Crystal record: MgGa2HfN4 (P2/m)

MgGa2HfN4 was derived from MgSc2HfN4 (P2/m) by replacing Sc by Ga.

We optimised the atoms and lattice with plane-wave r2SCAN in VASP, keeping the symmetry. We then ran the hybrid HSE06 (VASP) on the result. For comparison we relaxed it with PBEsol (VASP).

Computing times, on virtual CPUs of a shared Intel Xeon server
Method | k-points | One run
r2SCAN (VASP) | 7×12×7 | 3.4 min on 2 CPUs
PBEsol (VASP) | 7×12×7 | 3.3 min on 1 CPU
LAK (VASP) | 7×12×7 | 7.1 min on 2 CPUs
HSE06 (VASP) | 3×5×3 | 5.9 min on 8 CPUs
RPA@r2SCAN (VASP) | n/a | 51 min on 16 CPUs
One run is the wall time to compute the 8-atom cell from scratch, at fixed geometry with those k-points, plus any analysis of its bands, orbitals and charges, which differs between methods. Semilocal runs correct the energies, forces and stresses of HSE06 (VASP) for a coarse k-mesh, and a single run's time leaves them out. The RPA's time for a cell covers about twenty starts of its program, on the primitive cell and several k-meshes, which count as one run.

Optical values are for the mean permittivity over polarisations, from direct transitions, broadened by 0.1 eV or more, and lack excitons, local fields and phonons. They have a k-mesh of their own (12×18×12), which can leave them a few per cent off. For HSE06 they come from the transitions of r2SCAN, all moved by the difference between the direct gaps, which can jump by a few tenths of an eV where that gap changes its k-point or its bands. The onset of absorption is not the band gap. In tests on known crystals, it was typically 23% too low in PBEsol and 8% too low in r2SCAN, but 9% too high with the hybrid HSE06. In tests on transparent crystals, the index at 589 nm was typically 11% too high in PBEsol and 6% too high in r2SCAN, and 3 or 4% off with the hybrid HSE06. The HSE06 k-mesh is coarse, which can put its gap about 0.05 eV off.

data_MgGa2HfN4
_symmetry_space_group_name_H-M 'P2/m'
_symmetry_Int_Tables_number 10
_cell_length_a 5.225
_cell_length_b 3.12
_cell_length_c 5.276
_cell_angle_alpha 90
_cell_angle_beta 108.2
_cell_angle_gamma 90
loop_
_atom_site_label
_atom_site_fract_x
_atom_site_fract_y
_atom_site_fract_z
N1 0.2489 0 0.7466
N2 0.267 0.5 0.2541
Mg1 0 0 0
Ga1 0.5 0.5 0
Ga2 0.5 0 0.5
Hf1 0 0.5 0.5

Hf has 6 N at 2.18 Å; Mg has 6 N at 2.14 to 2.24 Å; Ga has 6 N at 2.07 to 2.20 Å.

At 0 K, the machine-learned potential PET-MAD-S 1.6 finds no imaginary vibration in a supercell of 64 atoms. The RPA's numerical error is about 5 meV per atom in a crystal with a clear gap and 15 in one without, or at times three times that, so it doesn't resolve smaller differences. In RPA@r2SCAN (VASP), at the r2SCAN geometry, this crystal's formation energy from the elements is −0.840 eV/atom.

Property | r2SCAN | HSE06 | PBEsol
Band gap (eV) | 2.04 | 2.69 | 1.57
Formation energy (eV/atom) | −0.946 | n/a | −0.869
Volume per atom (Å³) | 10.21 | n/a | 10.18
Onset of strong absorption (10 per μm), in eV | 3.62 | 4.22 | 3.10
Reflectance at 589 nm (%) | 23.0 | 20.8 | 27.0
Refractive index at 589 nm | 2.84 | 2.67 | 3.16

In r2SCAN the gap is nearly direct; the valence edge is mainly N p; the conduction edge is mainly Hf d.